Relaxed structures: GeBi2Sb2Te7

Biaxial strain was applied to GeBi2Sb2Te7 in the (0001) plane. Positive strain is tensile. The atoms and the rest of the lattice relaxed, so that the only stress is the imposed one.

GeBi2Sb2Te7 (P3m1), -0.8% biaxial strain in the (0001) plane, relaxed in rev-vdW-DF2 (VASP):
{"group": "P3m1", "cell": {"a": 4.312, "c": 24.026}, "sites": [["Bi", "1b", "1/3", "2/3", 0.0818], ["Bi", "1b", "1/3", "2/3", 0.346], ["Ge", "1a", 0, 0, 0.5039], ["Sb", "1c", "2/3", "1/3", 0.6569], ["Sb", "1c", "2/3", "1/3", 0.9123], ["Te", "1a", 0, 0, 0.2714], ["Te", "1a", 0, 0, 0.7283], ["Te", "1a", 0, 0, 0.9946], ["Te", "1b", "1/3", "2/3", 0.5737], ["Te", "1b", "1/3", "2/3", 0.8408], ["Te", "1c", "2/3", "1/3", 0.1565], ["Te", "1c", "2/3", "1/3", 0.4339]]}

GeBi2Sb2Te7 (P3m1), -1.6% biaxial strain in the (0001) plane, relaxed in rev-vdW-DF2 (VASP):
{"group": "P3m1", "cell": {"a": 4.278, "c": 24.236}, "sites": [["Bi", "1b", "1/3", "2/3", 0.0817], ["Bi", "1b", "1/3", "2/3", 0.3462], ["Ge", "1a", 0, 0, 0.5039], ["Sb", "1c", "2/3", "1/3", 0.6566], ["Sb", "1c", "2/3", "1/3", 0.9125], ["Te", "1a", 0, 0, 0.2717], ["Te", "1a", 0, 0, 0.728], ["Te", "1a", 0, 0, 0.9946], ["Te", "1b", "1/3", "2/3", 0.5735], ["Te", "1b", "1/3", "2/3", 0.8409], ["Te", "1c", "2/3", "1/3", 0.1564], ["Te", "1c", "2/3", "1/3", 0.4341]]}

GeBi2Sb2Te7 (P3m1), -2.4% biaxial strain in the (0001) plane, relaxed in rev-vdW-DF2 (VASP):
{"group": "P3m1", "cell": {"a": 4.243, "c": 24.453}, "sites": [["Bi", "1b", "1/3", "2/3", 0.0816], ["Bi", "1b", "1/3", "2/3", 0.3465], ["Ge", "1a", 0, 0, 0.5038], ["Sb", "1c", "2/3", "1/3", 0.6562], ["Sb", "1c", "2/3", "1/3", 0.9127], ["Te", "1a", 0, 0, 0.272], ["Te", "1a", 0, 0, 0.7276], ["Te", "1a", 0, 0, 0.9947], ["Te", "1b", "1/3", "2/3", 0.5733], ["Te", "1b", "1/3", "2/3", 0.8412], ["Te", "1c", "2/3", "1/3", 0.1563], ["Te", "1c", "2/3", "1/3", 0.4342]]}

GeBi2Sb2Te7 (P3m1), -2.4% biaxial strain in the (0001) plane, other dimensions held, relaxed in rev-vdW-DF2 (VASP):
{"group": "P3m1", "cell": {"a": 4.243, "c": 23.818}, "sites": [["Bi", "1b", "1/3", "2/3", 0.0827], ["Bi", "1b", "1/3", "2/3", 0.3449], ["Ge", "1a", 0, 0, 0.5038], ["Sb", "1c", "2/3", "1/3", 0.6577], ["Sb", "1c", "2/3", "1/3", 0.9117], ["Te", "1a", 0, 0, 0.2688], ["Te", "1a", 0, 0, 0.7305], ["Te", "1a", 0, 0, 0.9947], ["Te", "1b", "1/3", "2/3", 0.5739], ["Te", "1b", "1/3", "2/3", 0.8388], ["Te", "1c", "2/3", "1/3", 0.159], ["Te", "1c", "2/3", "1/3", 0.4336]]}
